Computed properties of AgCuV2O4 (P-6m2)

AgCuV2O4 was derived from AgCuFe2O4 (P-6m2) by replacing Fe by V.

Method
The geometry is from PBEsol (our DFT code, 420 eV cutoff) under symmetry constraints. Single-point runs followed with SCAN+rVV10 (VASP). Values from the machine-learned potential PET-OMat-S follow a separate relaxation.

Computing times, on virtual CPUs of a shared Intel Xeon server
Method | k-points | One run
PBEsol (our DFT code) | 15×15×3 | 1.7 min on 1 CPU
SCAN+rVV10 (VASP) | 15×15×3 | not given
r2SCAN (our DFT code) | 15×15×3 | 2 min on 1 CPU
HSE06 (our DFT code) | 14×14×3 | 92 s on 12 CPUs
HSE03 (our DFT code) | 14×14×3 | 91 s on 12 CPUs
PET-OMat-S | n/a | 1 s on 1 CPU
PBEsol+DMFT (w2dynamics) | 22×22×4 | not given
One run is the wall time to compute the 8-atom cell from scratch, at fixed geometry with those k-points, plus any analysis of its bands, orbitals and charges, which differs between methods. DMFT's k-points and times are for primitive cells, which can have fewer atoms, and one run covers its bands and all the iterations of its loop.

PBEsol often misses the gap of magnetic compounds like this one. SCAN+rVV10 is the meta-GGA SCAN with nonlocal correlation for dispersion forces. Bulk AgCuV2O4 was computed with parallel spins. At its relaxed geometry under PBEsol, one antiparallel start ends within 15 meV per magnetic atom, so the true order is left open.

Structure
The crystal is hexagonal (P-6m2). Its primitive cell in JSON:
{"lattice_angstrom": [[2.777, 0.0, 0.0], [-1.3885, 2.405, 0.0], [0.0, 0.0, 12.9908]], "species": ["O", "O", "O", "O", "V", "V", "Cu", "Ag"], "fractional": [[0.0, 0.0, 0.1837], [0.0, 0.0, 0.8163], [0.3333, 0.6667, 0.3574], [0.3333, 0.6667, 0.6426], [0.6667, 0.3333, 0.2673], [0.6667, 0.3333, 0.7327], [0.3333, 0.6667, 0.5], [0.0, 0.0, 0.0]]}

Properties
Property | Method and value
Formation energy (eV/atom) | PBEsol gives −1.603
Spin moment per atom (μB) | PBEsol gives 0.11, SCAN+rVV10 gives 0.40
Volume per atom (Å³) | PBEsol gives 10.85, PET-OMat-S gives 12.41
Bulk modulus (GPa) | PBEsol gives 80, PET-OMat-S gives 137

It has no band gap in PBEsol, and the states at the Fermi level are mainly V d. Dynamical mean-field theory (PBEsol+DMFT in w2dynamics; U = 5.8 eV and J = 0.64 eV on V d; a static U of 8 eV on O p) describes the paramagnet at 600 K. Such results depend on U and J, and some true Mott insulators stay metals. The paramagnet is a Fermi liquid. It has a mass enhancement of 2.0 and unscreened d moments of up to 0.8 μB.

Stability
At 0 K, PBEsol finds no imaginary vibration at the zone centre, though r2SCAN in our DFT code finds it unstable, with imaginary vibration at the zone centre (down to 143i cm⁻¹).